Relaxed structures: LiRhF6

In LiRhF6, one Rh atom in 4 was replaced by Mo or Ir. All runs used one cell of 32 atoms, in which the atoms and the lattice relaxed.

LiRhF6 (R-3), spin-polarized, relaxed in PBE (VASP):
{"group": "R-3", "cell": {"a": 5.195, "c": 13.608}, "sites": [["F", "18f", 0.0157, 0.6198, 0.7468], ["Li", "3b", 0, 0, 0.5], ["Rh", "3a", 0, 0, 0]]}

Mo substituting for Rh in LiRhF6 (R-3), 1 in 4, spin-polarized, relaxed in PBE (VASP):
{"group": "R-3", "cell": {"a": 10.444, "c": 13.62}, "sites": [["F", "18f", 0.0007, 0.3043, 0.2563], ["F", "18f", 0.0086, 0.8069, 0.2491], ["F", "18f", 0.0198, 0.8662, 0.9215], ["F", "18f", 0.038, 0.174, 0.4139], ["Li", "3b", 0, 0, 0.5], ["Li", "9d", 0, 0.5, 0.5], ["Mo", "3a", 0, 0, 0], ["Rh", "9e", 0, 0.5, 0]]}

Ir substituting for Rh in LiRhF6 (R-3), 1 in 4, spin-polarized, relaxed in PBE (VASP):
{"group": "R-3", "cell": {"a": 10.429, "c": 13.622}, "sites": [["F", "18f", 0.0062, 0.3078, 0.2543], ["F", "18f", 0.0083, 0.8086, 0.2523], ["F", "18f", 0.0225, 0.8632, 0.9192], ["F", "18f", 0.0338, 0.1745, 0.4137], ["Ir", "3a", 0, 0, 0], ["Li", "3b", 0, 0, 0.5], ["Li", "9d", 0, 0.5, 0.5], ["Rh", "9e", 0, 0.5, 0]]}
